Relaxed structures: HgO

In HgO, every Hg atom was replaced by Mg, Zn or Cd. Each began in the structure of HgO, and the atoms and the lattice relaxed within its symmetry.

HgO (Pnma), relaxed in optB88-vdW (SIESTA) (doubtful: it relaxed to a cell whose proportions differ from the given one's by over 8%):
{"group": "Pnma", "cell": {"a": 6.844, "b": 5.068, "c": 3.448}, "sites": [["Hg", "4c", 0.1202, 0.75, 0.7452], ["O", "4c", 0.1297, 0.25, 0.8569]]}

CdO (Pnma), held on the lattice of HgO, relaxed in rev-vdW-DF2 (VASP) (doubtful):
{"group": "Pnma", "cell": {"a": 6.725, "b": 5.519, "c": 3.591}, "sites": [["Cd", "4c", 0.16, 0.75, 0.9997], ["O", "4c", 0.1595, 0.25, 0.9998]]}
